Relaxed structures from a DFT study of interstitial Mn in AlN (P63mc)

They can include metastable forms and reference structures, such as a clean host or a free molecule. Learned potentials proposed many of the starting structures, and made any amorphous part.

A periodic cell (Al32MnN32, atomic moments summing to 1 μB), relaxed in r2SCAN:
65
Lattice="7.7677 2.6908 -4.9791 -1.5535 8.0724 -4.9791 7.7677 2.6908 4.9791" pbc="T T T"
Mn 6.265 10.736 -8.885
N 4.564 9.848 -8.061
N 7.94 9.769 -8.058
Al 3.088 8.956 -7.429
Al 6.242 8.987 -7.411
N 7.767 6.349 -5.584
N 10.815 11.629 -5.584
N 4.685 6.289 -5.54
N 3.096 8.964 -5.523
N 6.212 8.987 -5.526
N 9.34 8.961 -5.517
Al 7.704 4.603 -5.03
Al 9.331 7.174 -4.95
Al 12.296 12.555 -5.03
Al 4.639 4.499 -4.946
Al 3.145 7.169 -4.949
Al 6.215 7.204 -4.942
Al 4.653 9.873 -4.947
Al 7.774 9.865 -4.944
Al 10.883 9.862 -4.95
N 1.589 4.456 -3.059
N 7.736 4.581 -3.082
N 3.151 7.162 -3.059
N 9.327 7.168 -3.062
N 12.404 7.192 -3.068
N 10.886 9.868 -3.061
N 4.662 4.486 -3.044
N 10.862 4.481 -3.044
N 6.222 7.207 -3.038
N 4.65 9.872 -3.041
N 7.776 9.863 -3.032
N 13.98 9.882 -3.044
Al 0.007 3.617 -2.493
Al 3.124 3.565 -2.458
Al 4.69 6.278 -2.459
Al 7.771 6.305 -2.451
Al 10.873 6.269 -2.462
Al 3.086 8.952 -2.493
Al 9.352 8.954 -2.504
Al 12.437 8.978 -2.462
Al 6.211 3.591 -2.429
Al 9.321 3.557 -2.432
Al 1.633 6.235 -2.439
Al 6.211 8.992 -2.443
N 3.106 3.578 -0.563
N 4.67 6.287 -0.563
N 10.879 6.255 -0.561
N 13.918 6.317 -0.618
N 9.419 8.914 -0.622
N 1.524 0.878 -0.515
N 6.204 3.595 -0.541
N 9.306 3.584 -0.547
N 7.768 6.294 -0.544
N 6.217 9.007 -0.516
Al 3.091 1.792 0.05
Al 4.647 4.494 0.024
Al 7.76 4.491 0.032
Al 10.852 4.472 0.037
Al 9.347 7.148 0.03
Al 6.209 7.193 0.05
Al 7.933 9.772 -0.03
N 7.759 4.494 1.938
N 10.853 4.465 1.941
Al 6.184 3.607 2.486
Al 9.302 3.582 2.536

A periodic cell (Al32MnN32, atomic moments summing to 2.7 μB), relaxed in r2SCAN:
65
Lattice="7.7677 2.6908 -4.9791 -1.5535 8.0724 -4.9791 7.7677 2.6908 4.9791" pbc="T T T"
Mn 6.225 10.759 -8.748
N 4.552 9.815 -8.004
N 7.883 9.801 -8.005
Al 3.067 8.942 -7.42
Al 6.216 8.903 -7.397
N 7.773 6.334 -5.581
N 10.831 11.631 -5.58
N 4.676 6.28 -5.545
N 3.097 8.957 -5.522
N 6.211 8.969 -5.524
N 9.337 8.962 -5.528
Al 4.659 4.487 -4.953
Al 7.765 4.583 -5.018
Al 9.332 7.181 -4.951
Al 4.652 9.868 -4.961
Al 7.775 9.864 -4.964
Al 10.877 9.857 -4.95
Al 12.343 12.513 -5.018
Al 3.129 7.167 -4.948
Al 6.215 7.182 -4.943
N 1.576 4.467 -3.058
N 4.643 4.497 -3.054
N 10.891 4.501 -3.059
N 3.136 7.168 -3.058
N 6.215 7.192 -3.055
N 9.333 7.184 -3.059
N 12.418 7.184 -3.056
N 13.977 9.846 -3.059
N 4.656 9.872 -3.058
N 7.773 9.865 -3.059
N 10.875 9.855 -3.058
N 7.759 4.608 -3.025
Al 0.01 3.597 -2.495
Al 3.113 3.574 -2.462
Al 4.677 6.283 -2.462
Al 10.878 6.284 -2.463
Al 3.105 8.959 -2.495
Al 6.213 8.979 -2.483
Al 9.334 8.964 -2.49
Al 12.427 8.966 -2.463
Al 6.159 3.621 -2.416
Al 9.381 3.622 -2.418
Al 1.609 6.249 -2.444
Al 7.773 6.33 -2.441
N 1.569 0.906 -0.59
N 3.11 3.587 -0.564
N 4.664 6.279 -0.564
N 10.883 6.268 -0.566
N 13.964 6.291 -0.59
N 9.377 8.939 -0.598
N 6.215 8.955 -0.59
N 6.201 3.597 -0.54
N 9.321 3.593 -0.545
N 7.775 6.296 -0.542
Al 3.104 1.796 0.027
Al 4.648 4.494 0.036
Al 7.763 4.495 0.019
Al 10.871 4.484 0.036
Al 6.212 7.179 0.027
Al 9.342 7.164 0.031
Al 7.86 9.815 -0.039
N 7.762 4.489 1.921
N 10.862 4.478 1.923
Al 6.205 3.595 2.495
Al 9.314 3.587 2.496

A periodic cell (Al32MnN32, charge +2, atomic moments summing to 0.9 μB), relaxed in r2SCAN:
65
Lattice="7.7677 2.6908 -4.9791 -1.5535 8.0724 -4.9791 7.7677 2.6908 4.9791" pbc="T T T"
N 4.692 9.895 -8.076
N 7.754 9.891 -8.075
Al 6.221 8.917 -7.396
Al 3.117 8.971 -7.446
N 7.779 6.409 -5.595
N 3.124 8.977 -5.55
N 9.312 8.991 -5.56
N 10.782 11.61 -5.596
N 4.716 6.278 -5.546
N 6.209 9.002 -5.526
Al 7.778 4.702 -5.083
Al 12.26 12.464 -5.083
Al 3.172 7.174 -4.972
Al 9.35 7.216 -4.966
Al 10.869 9.846 -4.967
Al 4.671 4.496 -4.936
Al 6.216 7.222 -4.937
Al 4.66 9.889 -4.933
Al 7.772 9.881 -4.94
Mn 7.781 2.7 -4.174
N 1.568 4.506 -3.083
N 7.773 4.468 -3.097
N 10.888 4.501 -3.07
N 3.11 7.178 -3.083
N 9.34 7.164 -3.074
N 10.908 9.881 -3.074
N 13.989 9.872 -3.069
N 4.655 4.504 -3.049
N 6.229 7.19 -3.037
N 12.451 7.18 -3.039
N 4.666 9.87 -3.021
N 7.794 9.868 -3.027
Al 0.018 3.633 -2.511
Al 3.109 3.604 -2.465
Al 1.57 6.286 -2.478
Al 4.662 6.294 -2.465
Al 7.785 6.293 -2.467
Al 10.901 6.284 -2.467
Al 3.092 8.957 -2.511
Al 6.231 8.984 -2.469
Al 9.374 8.955 -2.516
Al 12.451 8.97 -2.467
Al 6.162 3.634 -2.412
Al 9.385 3.633 -2.418
N 3.111 3.6 -0.57
N 4.667 6.294 -0.571
N 7.784 6.285 -0.57
N 10.918 6.257 -0.567
N 9.445 8.914 -0.626
N 1.528 0.882 -0.519
N 6.214 3.605 -0.543
N 9.304 3.6 -0.547
N 14.039 6.262 -0.515
N 6.229 9.024 -0.519
Al 7.964 9.769 -0.107
Al 3.126 1.814 0.027
Al 4.66 4.502 0.038
Al 7.762 4.499 0.047
Al 10.85 4.485 0.041
Al 9.37 7.144 0.007
Al 6.22 7.174 0.027
N 10.884 4.49 1.942
N 7.782 4.504 1.959
Al 6.232 3.595 2.512
Al 9.331 3.591 2.51

A periodic cell (Al32MnN32, charge +2, atomic moments summing to 2.8 μB), relaxed in r2SCAN:
65
Lattice="7.7677 2.6908 -4.9791 -1.5535 8.0724 -4.9791 7.7677 2.6908 4.9791" pbc="T T T"
Mn 6.29 10.737 -9.051
N 4.698 9.897 -8.078
N 7.808 9.86 -8.032
Al 6.233 8.886 -7.364
Al 3.12 8.972 -7.447
N 4.706 6.288 -5.55
N 7.774 6.401 -5.595
N 3.117 8.979 -5.55
N 10.786 11.619 -5.595
N 6.209 8.999 -5.51
N 9.325 8.983 -5.541
Al 7.737 4.679 -5.114
Al 12.26 12.512 -5.116
Al 4.656 4.504 -4.955
Al 3.167 7.178 -4.971
Al 9.347 7.204 -4.963
Al 10.877 9.855 -4.963
Al 6.213 7.214 -4.932
Al 4.654 9.889 -4.933
Al 7.779 9.876 -4.935
N 1.574 4.498 -3.08
N 4.657 4.503 -3.059
N 7.773 4.464 -3.098
N 10.896 4.504 -3.069
N 3.12 7.177 -3.081
N 9.336 7.16 -3.074
N 12.432 7.191 -3.063
N 10.91 9.886 -3.074
N 13.99 9.864 -3.069
N 6.231 7.189 -3.036
N 4.665 9.873 -3.026
N 7.795 9.867 -3.023
Al 0.022 3.629 -2.511
Al 3.112 3.599 -2.468
Al 1.599 6.269 -2.457
Al 4.667 6.293 -2.468
Al 7.785 6.292 -2.468
Al 10.898 6.289 -2.47
Al 3.098 8.957 -2.511
Al 6.229 8.987 -2.473
Al 9.379 8.953 -2.523
Al 12.445 8.97 -2.47
Al 6.16 3.636 -2.411
Al 9.418 3.639 -2.385
N 3.109 3.597 -0.576
N 4.667 6.298 -0.577
N 7.778 6.29 -0.571
N 10.903 6.259 -0.571
N 13.98 6.297 -0.586
N 9.446 8.914 -0.633
N 1.515 0.886 -0.52
N 6.211 3.606 -0.542
N 9.308 3.602 -0.531
N 6.219 9.032 -0.52
Al 7.966 9.768 -0.128
Al 3.118 1.817 0.026
Al 4.651 4.507 0.027
Al 7.759 4.504 0.047
Al 10.855 4.491 0.047
Al 9.364 7.146 0.009
Al 6.213 7.179 0.026
N 10.887 4.488 1.943
N 7.78 4.504 1.953
Al 6.209 3.609 2.486
Al 9.328 3.591 2.505

A periodic cell (Al32MnN32, charge +2, atomic moments summing to 4.6 μB), relaxed in r2SCAN:
65
Lattice="7.7677 2.6908 -4.9791 -1.5535 8.0724 -4.9791 7.7677 2.6908 4.9791" pbc="T T T"
N 4.656 9.872 -8.048
N 7.794 9.868 -8.045
Al 3.099 8.961 -7.44
Al 6.222 8.856 -7.342
N 4.705 6.282 -5.553
N 7.778 6.393 -5.602
N 9.323 8.985 -5.556
N 10.795 11.619 -5.603
N 3.12 8.975 -5.546
N 6.215 8.99 -5.499
Al 7.778 4.66 -5.145
Al 12.296 12.485 -5.145
Al 4.669 4.497 -4.956
Al 3.161 7.175 -4.973
Al 9.346 7.206 -4.968
Al 10.875 9.855 -4.968
Al 6.217 7.196 -4.931
Al 4.654 9.882 -4.931
Al 7.786 9.873 -4.935
Mn 7.784 2.697 -3.906
N 1.57 4.502 -3.084
N 4.643 4.512 -3.059
N 7.774 4.51 -3.069
N 10.899 4.51 -3.075
N 3.116 7.179 -3.084
N 9.339 7.167 -3.077
N 12.438 7.186 -3.051
N 10.904 9.88 -3.077
N 13.986 9.856 -3.075
N 6.227 7.182 -3.047
N 4.667 9.871 -3.03
N 7.798 9.866 -3.033
Al 0.022 3.625 -2.519
Al 3.103 3.601 -2.469
Al 1.592 6.274 -2.472
Al 4.662 6.301 -2.469
Al 7.786 6.314 -2.461
Al 10.899 6.293 -2.471
Al 3.1 8.958 -2.519
Al 6.231 8.975 -2.494
Al 9.376 8.954 -2.521
Al 12.441 8.967 -2.471
Al 6.113 3.663 -2.365
Al 9.437 3.662 -2.363
N 1.551 0.895 -0.572
N 3.112 3.599 -0.575
N 4.667 6.294 -0.576
N 7.784 6.29 -0.567
N 10.909 6.264 -0.574
N 14.012 6.278 -0.568
N 9.432 8.922 -0.63
N 6.228 8.997 -0.573
N 6.208 3.608 -0.52
N 9.318 3.603 -0.52
Al 7.93 9.789 -0.174
Al 3.121 1.813 0.013
Al 4.645 4.511 0.042
Al 7.765 4.508 0.049
Al 10.873 4.498 0.048
Al 6.219 7.179 0.013
Al 9.364 7.155 0.007
N 7.781 4.503 1.949
N 10.89 4.496 1.932
Al 6.22 3.602 2.488
Al 9.34 3.595 2.486

A periodic cell (Al32MnN32, charge +4, atomic moments summing to 2.8 μB), relaxed in r2SCAN:
65
Lattice="7.7677 2.6908 -4.9791 -1.5535 8.0724 -4.9791 7.7677 2.6908 4.9791" pbc="T T T"
N 4.695 9.896 -8.018
N 7.662 9.907 -7.988
Al 6.157 8.758 -7.631
N 6.241 9.09 -5.652
N 4.648 6.303 -5.584
N 3.136 8.952 -5.602
N 7.753 6.293 -5.532
N 9.321 8.953 -5.533
N 10.843 11.651 -5.539
Al 7.667 4.508 -5.051
Al 3.087 7.173 -4.966
Al 6.195 7.158 -4.971
Al 9.336 7.162 -4.961
Al 10.878 9.848 -4.97
Al 12.394 12.551 -4.99
Al 4.606 9.817 -4.902
Al 7.86 9.788 -4.804
Al 9.452 3.668 -3.317
N 10.985 4.542 -3.169
N 1.483 4.513 -3.066
N 4.533 4.546 -3.142
N 9.314 7.143 -3.072
N 12.438 7.145 -3.105
N 3.05 7.202 -3.073
N 6.204 7.169 -3.086
N 13.964 9.739 -3.117
N 10.874 9.849 -3.079
N 7.742 4.389 -3.018
N 4.672 9.849 -3.049
N 7.768 9.845 -2.953
Al 5.992 3.657 -2.652
Al 3.031 3.613 -2.523
Al 4.605 6.315 -2.509
Al 7.768 6.278 -2.456
Al 10.873 6.276 -2.494
Al 9.349 8.929 -2.453
Al 12.398 8.922 -2.496
Al 3.104 8.965 -2.461
Al 10.859 11.628 -2.501
Al -0.007 3.581 -2.445
Al 1.541 6.287 -2.436
Al 6.197 8.938 -2.442
Mn 7.938 2.791 -1.628
N 6.331 3.54 -0.672
N 3.129 3.616 -0.642
N 4.651 6.261 -0.622
N 7.755 6.273 -0.575
N 10.828 6.255 -0.601
N 13.923 6.27 -0.554
N 9.313 8.957 -0.559
N 9.204 3.517 -0.49
N 6.172 8.938 -0.541
N 1.563 0.908 -0.387
Al 3.235 1.87 -0.095
Al 7.74 9.777 -0.07
Al 4.643 4.509 -0.013
Al 10.856 4.482 -0.007
Al 6.185 7.124 -0.032
Al 9.3 7.173 0.017
Al 12.351 7.198 -0.047
Al 7.748 4.593 0.171
N 10.844 4.476 1.916
N 7.766 4.462 2.023
Al 6.184 3.562 2.524
Al 9.328 3.573 2.562

A periodic cell (Al32MnN32, charge +4, atomic moments summing to 2.8 μB), relaxed in r2SCAN:
65
Lattice="7.7677 2.6908 -4.9791 -1.5535 8.0724 -4.9791 7.7677 2.6908 4.9791" pbc="T T T"
N 4.51 9.962 -8.123
N 7.752 9.797 -7.984
Al 5.994 9.109 -7.693
Mn 7.758 8.073 -6.605
N 4.65 6.288 -5.573
N 7.762 6.4 -5.647
N 6.305 8.923 -5.649
N 9.221 8.923 -5.649
N 3.116 8.989 -5.596
N 10.828 11.668 -5.582
Al 4.629 4.505 -4.963
Al 7.747 4.47 -4.975
Al 3.137 7.222 -5.018
Al 4.627 9.892 -4.989
Al 10.887 9.905 -4.968
Al 12.355 12.608 -5.031
Al 6.114 7.128 -4.861
Al 9.417 7.128 -4.857
Al 7.767 9.988 -4.867
N 4.601 4.538 -3.066
N 7.752 4.509 -3.085
N 10.875 4.487 -3.071
N 12.434 7.191 -3.072
N 3.228 7.261 -3.124
N 4.687 9.86 -3.099
N 10.854 9.881 -3.081
N 1.458 4.552 -2.995
N 6.239 7.185 -3.019
N 9.325 7.18 -3.015
N 7.78 9.854 -3.025
N 14.042 9.93 -3.003
Al 1.742 6.415 -2.706
Al 9.321 3.625 -2.475
Al 6.155 3.653 -2.506
Al 10.893 6.278 -2.453
Al 3.121 9.017 -2.494
Al 12.405 8.965 -2.469
Al 10.798 11.693 -2.502
Al 3.102 3.597 -2.443
Al 4.685 6.296 -2.446
Al 7.779 6.28 -2.434
Al 6.212 8.982 -2.445
Al 9.33 8.971 -2.435
N 3.117 3.59 -0.564
N 6.207 3.58 -0.62
N 9.318 3.603 -0.599
N 10.851 6.302 -0.552
N 13.959 6.327 -0.605
N 1.542 0.915 -0.549
N 4.645 6.292 -0.547
N 7.752 6.276 -0.507
N 6.18 9 -0.528
N 9.323 8.998 -0.519
Al 3.118 1.798 0.018
Al 7.751 4.44 -0.047
Al 4.67 4.484 0.018
Al 10.848 4.517 0.016
Al 6.199 7.202 -0.02
Al 9.31 7.197 -0.015
Al 7.75 9.879 -0.015
N 7.76 4.346 1.848
N 10.807 4.52 1.913
Al 7.756 6.063 2.227
Al 6.186 3.566 2.485
Al 9.323 3.571 2.531

A periodic cell (Al32MnN32, atomic moments summing to 2.8 μB), relaxed in r2SCAN:
65
Lattice="7.7677 2.6908 -4.9791 -1.5535 8.0724 -4.9791 7.7677 2.6908 4.9791" pbc="T T T"
N 4.727 9.694 -8.244
N 7.795 9.845 -8.018
Al 6.235 8.947 -7.455
Al 3.167 9.025 -7.428
N 7.768 6.333 -5.565
N 10.821 11.627 -5.564
N 4.674 6.315 -5.512
N 3.142 8.956 -5.511
N 6.203 8.977 -5.542
N 9.314 8.968 -5.518
Al 7.919 4.535 -5.156
Al 12.455 12.396 -5.155
Al 7.76 9.867 -4.959
Al 0.04 7.147 -4.94
Al 3.115 7.165 -4.925
Al 6.223 7.18 -4.937
Al 9.285 7.189 -4.905
Al 10.838 9.886 -4.905
Al 4.666 9.819 -4.845
Al 6.417 3.466 -3.418
N 7.946 4.505 -3.264
N 4.656 4.48 -3.182
N 6.24 7.148 -3.053
N 7.792 9.848 -3.069
N 1.586 4.483 -3.033
N 10.911 4.471 -3.037
N 3.123 7.14 -3.033
N 9.299 7.167 -3.013
N 14.006 9.835 -3.037
N 10.868 9.885 -3.012
N 4.689 9.762 -2.91
N 12.351 7.213 -2.799
Al 0.035 3.616 -2.451
Al 9.346 3.573 -2.474
Al 7.747 6.192 -2.451
Al 6.288 8.914 -2.459
Al 3.123 3.554 -2.449
Al 10.807 6.238 -2.395
Al 1.579 6.26 -2.435
Al 4.696 6.27 -2.446
Al 3.096 8.916 -2.45
Al 9.336 8.957 -2.435
Al 12.426 9.039 -2.396
Mn 5.514 3.977 -1.528
N 1.657 0.843 -0.592
N 9.3 3.589 -0.562
N 6.307 8.902 -0.594
N 3.069 3.599 -0.488
N 7.789 6.249 -0.535
N 10.843 6.241 -0.533
N 4.625 6.302 -0.486
N 9.352 8.946 -0.542
N 14.039 6.242 -0.44
Al 12.39 7.191 -0.118
Al 10.869 4.467 0.043
Al 6.233 7.138 0.05
Al 3.148 1.788 0.051
Al 7.803 4.498 0.135
Al 9.326 7.166 0.054
N 6.185 3.6 0.181
Al 4.483 4.586 0.34
N 10.906 4.468 1.927
N 7.869 4.504 2.072
Al 6.239 3.569 2.285
Al 9.402 3.544 2.522

A periodic cell (Al32MnN32, atomic moments summing to 0.9 μB), relaxed in r2SCAN:
65
Lattice="7.7677 2.6908 -4.9791 -1.5535 8.0724 -4.9791 7.7677 2.6908 4.9791" pbc="T T T"
N 4.729 9.69 -8.242
N 7.794 9.847 -8.019
Al 6.237 8.944 -7.451
Al 3.167 9.018 -7.428
N 7.764 6.331 -5.564
N 10.822 11.63 -5.564
N 4.671 6.314 -5.513
N 3.142 8.96 -5.512
N 6.203 8.974 -5.54
N 9.314 8.969 -5.517
Al 7.917 4.534 -5.153
Al 12.455 12.397 -5.152
Al 7.759 9.867 -4.959
Al 0.038 7.149 -4.942
Al 3.114 7.167 -4.925
Al 6.219 7.176 -4.933
Al 9.279 7.191 -4.902
Al 4.668 9.822 -4.852
Al 10.836 9.889 -4.902
Al 6.427 3.461 -3.41
N 7.951 4.506 -3.263
N 4.665 4.475 -3.178
N 7.792 9.848 -3.07
N 1.585 4.482 -3.033
N 10.911 4.471 -3.036
N 3.122 7.141 -3.033
N 6.237 7.141 -3.047
N 9.299 7.169 -3.012
N 14.007 9.835 -3.036
N 10.865 9.882 -3.011
N 4.69 9.764 -2.915
N 12.353 7.215 -2.814
Al 9.351 3.573 -2.472
Al 7.752 6.195 -2.45
Al 6.287 8.913 -2.46
Al 0.034 3.615 -2.45
Al 3.122 3.56 -2.437
Al 10.812 6.241 -2.4
Al 1.578 6.26 -2.435
Al 4.689 6.268 -2.434
Al 3.097 8.919 -2.45
Al 9.334 8.957 -2.432
Al 12.426 9.035 -2.399
Mn 5.525 3.968 -1.54
N 1.654 0.844 -0.595
N 9.306 3.589 -0.561
N 6.306 8.902 -0.595
N 3.056 3.596 -0.481
N 7.787 6.245 -0.534
N 10.844 6.245 -0.535
N 4.623 6.313 -0.48
N 9.35 8.948 -0.539
N 14.039 6.241 -0.438
Al 12.393 7.19 -0.114
Al 10.872 4.473 0.045
Al 3.144 1.787 0.054
Al 7.803 4.492 0.126
Al 6.234 7.141 0.054
Al 9.326 7.166 0.053
N 6.181 3.6 0.169
Al 4.485 4.583 0.319
N 10.91 4.474 1.931
N 7.866 4.503 2.064
Al 6.237 3.569 2.279
Al 9.401 3.545 2.519

A periodic cell (Al32MnN32, charge -2, atomic moments summing to 1.2 μB), relaxed in r2SCAN:
65
Lattice="7.7677 2.6908 -4.9791 -1.5535 8.0724 -4.9791 7.7677 2.6908 4.9791" pbc="T T T"
N 4.795 9.704 -8.321
N 7.827 9.842 -8.035
Al 6.247 8.965 -7.456
Al 3.192 9.242 -7.376
N 7.778 6.322 -5.571
N 10.834 11.66 -5.594
N 4.685 6.301 -5.49
N 3.128 8.914 -5.451
N 6.227 8.95 -5.538
N 9.337 8.985 -5.51
Al 7.862 4.494 -5.169
Al 12.475 12.486 -5.178
Al 0.056 7.156 -4.962
Al 7.763 9.864 -4.966
Al 3.129 7.139 -4.899
Al 6.231 7.16 -4.924
Al 9.299 7.192 -4.913
Al 4.676 9.864 -4.904
Al 10.861 9.946 -4.879
N 7.982 4.523 -3.312
N 4.679 4.439 -3.188
N 7.787 9.828 -3.082
Al 6.485 3.482 -2.983
N 1.596 4.469 -3.038
N 10.92 4.482 -3.047
N 3.139 7.101 -3.009
N 6.24 7.102 -3.039
N 9.295 7.189 -3.018
N 14.02 9.847 -3.031
N 10.876 9.974 -2.989
N 4.707 9.728 -2.941
N 12.296 7.287 -2.784
Al 3.141 3.497 -2.498
Al 0.04 3.595 -2.463
Al 9.359 3.572 -2.502
Al 7.767 6.191 -2.462
Al 3.124 8.907 -2.48
Al 6.279 8.889 -2.474
Al 1.595 6.243 -2.428
Al 4.708 6.174 -2.403
Al 10.815 6.263 -2.408
Al 9.361 8.993 -2.443
Al 12.41 9.085 -2.372
Mn 5.192 3.61 -1.365
N 1.653 0.851 -0.618
N 9.282 3.573 -0.606
N 7.779 6.245 -0.551
N 14.034 6.26 -0.632
N 6.328 8.921 -0.615
N 3.08 3.631 -0.488
N 10.843 6.239 -0.545
N 4.641 6.364 -0.469
N 9.362 8.932 -0.547
Al 12.444 7.15 -0.091
Al 3.156 1.807 0.031
Al 7.706 4.446 0.035
Al 10.849 4.455 -0.003
Al 9.326 7.148 0.046
Al 6.244 7.175 0.055
N 6.106 3.623 0.348
Al 4.518 4.675 0.362
N 10.842 4.424 1.846
N 7.869 4.512 2.018
Al 6.216 3.577 2.292
Al 9.369 3.539 2.485

A periodic cell (Al32MnN32, charge -2, atomic moments summing to 2.2 μB), relaxed in r2SCAN:
65
Lattice="7.7677 2.6908 -4.9791 -1.5535 8.0724 -4.9791 7.7677 2.6908 4.9791" pbc="T T T"
N 4.778 9.668 -8.358
N 7.824 9.848 -8.015
Al 6.232 8.974 -7.448
Al 3.208 9.196 -7.334
N 7.775 6.34 -5.566
N 10.801 11.676 -5.601
N 4.68 6.287 -5.524
N 6.206 8.957 -5.53
N 9.321 8.992 -5.49
N 3.092 8.858 -5.394
Al 7.908 4.527 -5.189
Al 12.466 12.433 -5.222
Al 7.746 9.868 -4.958
Al 3.133 7.092 -4.859
Al 0.059 7.161 -4.947
Al 6.211 7.155 -4.923
Al 9.285 7.202 -4.888
Al 4.627 9.836 -4.925
Al 10.817 9.987 -4.835
Al 6.456 3.482 -3.314
N 8 4.523 -3.321
N 4.666 4.375 -3.247
N 7.783 9.835 -3.077
N 1.602 4.467 -3.024
N 10.921 4.474 -3.039
N 3.18 7.053 -2.969
N 6.223 7.106 -3.042
N 9.276 7.183 -3
N 14.031 9.858 -3.009
N 12.322 7.264 -2.86
N 4.693 9.751 -2.929
N 10.845 9.972 -2.949
Al 3.148 3.51 -2.457
Al 0.042 3.613 -2.45
Al 9.36 3.581 -2.487
Al 3.115 8.877 -2.484
Al 6.276 8.888 -2.484
Al 1.606 6.243 -2.408
Al 7.724 6.167 -2.436
Al 10.817 6.262 -2.439
Al 9.342 8.983 -2.415
Al 12.408 9.073 -2.412
Al 4.77 6.083 -2.288
Mn 5.391 3.668 -1.499
N 1.662 0.848 -0.616
N 9.277 3.589 -0.583
N 10.831 6.25 -0.574
N 6.344 8.932 -0.627
N 3.059 3.62 -0.477
N 7.78 6.262 -0.516
N 14.053 6.259 -0.535
N 9.354 8.925 -0.522
N 4.607 6.49 -0.364
Al 12.412 7.155 -0.124
Al 10.851 4.483 0.014
Al 3.153 1.798 0.05
Al 7.743 4.49 0.084
Al 6.243 7.206 0.084
Al 9.329 7.152 0.059
N 6.144 3.62 0.238
Al 4.525 4.709 0.241
N 10.865 4.441 1.88
N 7.864 4.511 2.047
Al 6.212 3.579 2.246
Al 9.386 3.537 2.497

A periodic cell (Al78MnN78, charge +3, atomic moments summing to 1.9 μB), relaxed in r2SCAN:
157
Lattice="10.8748 2.6908 4.9791 6.2141 5.3816 -9.9581 -1.5535 8.0724 9.9581" pbc="T T T"
Mn 6.231 5.369 -9.181
Al 7.836 6.34 -7.388
N 4.664 6.274 -5.553
N 10.838 6.271 -5.568
N 7.755 6.281 -5.545
Al 12.363 7.17 -4.975
Al 4.66 4.486 -4.94
Al 7.761 4.488 -4.937
Al 6.207 7.178 -4.94
Al 9.317 7.182 -4.949
N 15.595 7.203 -3.153
N 4.665 4.486 -3.058
N 7.772 4.483 -3.055
N 6.215 7.174 -3.059
N 9.327 7.165 -3.063
N 12.44 7.174 -3.081
N 7.771 9.841 -3.096
N 10.877 9.864 -3.084
N 13.973 9.875 -3.07
Al 3.109 3.599 -2.478
Al 6.218 3.59 -2.466
Al 4.66 6.282 -2.468
Al 7.77 6.276 -2.466
Al 10.877 6.269 -2.474
Al 13.964 6.263 -2.489
Al 6.221 8.965 -2.479
Al 9.331 8.96 -2.492
Al 12.414 8.972 -2.482
Al 15.467 9.01 -2.425
N 7.891 11.588 -0.652
N 3.093 3.588 -0.578
N 6.213 3.592 -0.571
N 4.657 6.286 -0.574
N 7.768 6.275 -0.571
N 10.891 6.273 -0.572
N 14.007 6.283 -0.605
N 6.213 8.985 -0.579
N 9.342 8.951 -0.597
N 12.443 8.971 -0.593
N 10.905 11.651 -0.599
N 14.001 11.659 -0.585
N 1.486 0.872 -0.53
N 4.655 11.729 -0.532
Al 6.41 12.444 -0.197
Al 3.125 1.811 0.025
Al 4.664 4.492 0.01
Al 7.767 4.484 0.02
Al 10.88 4.488 0.014
Al 1.584 4.554 0.004
Al 3.112 7.192 0.01
Al 6.215 7.173 0.011
Al 9.325 7.17 -0.005
Al 12.445 7.185 -0.008
Al 4.66 9.844 0.031
Al 7.802 9.816 -0.003
Al 10.886 9.859 -0.003
Al 13.977 9.874 0.021
Al 12.443 12.546 -0.006
Al 9.383 12.551 -0.009
N 0.001 1.734 1.823
N 6.13 12.604 1.821
N 3.114 1.805 1.907
N 1.551 4.478 1.899
N 4.666 4.487 1.907
N 7.783 4.476 1.937
N 10.878 4.507 1.95
N 3.104 7.172 1.91
N 6.219 7.173 1.908
N 9.306 7.197 1.89
N 12.451 7.195 1.887
N 4.657 9.845 1.915
N 7.748 9.884 1.89
N 10.869 9.865 1.895
N 13.991 9.874 1.91
N 12.419 12.536 1.89
N 9.3 12.561 1.888
N 15.541 12.564 1.924
Al 10.878 6.351 2.429
Al 12.375 14.318 2.429
Al 3.121 3.606 2.498
Al 6.213 3.585 2.492
Al 9.331 3.584 2.472
Al 1.551 6.281 2.501
Al 4.665 6.279 2.493
Al 7.772 6.283 2.492
Al 3.094 8.95 2.506
Al 6.221 8.951 2.506
Al 9.314 8.986 2.489
Al 12.432 8.989 2.49
Al 10.862 11.648 2.488
Al 7.777 11.654 2.487
Al 13.978 11.661 2.495
Al 9.323 14.35 2.496
Al 4.647 11.561 2.577
N 10.876 6.443 4.333
N 12.293 14.277 4.333
N 0 3.567 4.373
N 3.115 3.581 4.389
N 6.234 3.575 4.395
N 1.556 6.272 4.404
N 4.673 6.275 4.388
N 7.788 6.268 4.396
N 3.107 8.972 4.399
N 6.212 8.969 4.399
N 9.296 9.005 4.388
N 12.433 9.012 4.391
N 10.838 11.648 4.386
N 4.658 11.658 4.419
N 7.731 11.678 4.37
N 13.979 11.688 4.399
N 9.407 3.541 4.466
Al 10.887 4.743 4.818
Al 13.775 15.109 4.819
Al 1.561 4.47 4.969
Al 4.666 4.487 4.979
Al 7.754 4.494 5.007
Al 3.122 7.172 4.97
Al 6.218 7.173 4.985
Al 9.289 7.24 4.981
Al 4.661 9.847 5.012
Al 1.561 9.867 4.989
Al 7.75 9.883 4.993
Al 10.86 9.87 4.988
Al 12.383 12.504 4.981
Al 9.299 12.554 4.989
N 0.017 7.17 6.925
N 3.131 7.181 6.864
N 6.226 7.182 6.882
N 9.328 7.173 6.876
N 1.547 9.87 6.903
N 4.662 9.87 6.901
N 7.77 9.873 6.894
N 10.874 9.866 6.892
N 9.319 12.552 6.89
N 12.429 12.559 6.878
Al 1.613 6.244 7.401
Al 0.002 8.974 7.442
Al 4.678 6.277 7.461
Al 7.766 6.295 7.48
Al 10.874 6.303 7.468
Al 3.112 8.966 7.468
Al 6.218 8.972 7.482
Al 9.322 8.977 7.487
Al 7.77 11.66 7.499
Al 10.868 11.656 7.486
N 3.086 8.961 9.369
N 6.213 8.967 9.388
N 9.325 8.97 9.397
N 7.774 11.658 9.407
N 10.879 11.66 9.396
Al 9.328 7.172 9.967
Al 4.652 9.87 9.95
Al 7.763 9.862 9.97
Al 10.885 9.863 9.966
N 4.639 9.869 11.846
N 7.755 9.856 11.906
Al 9.323 8.968 12.42
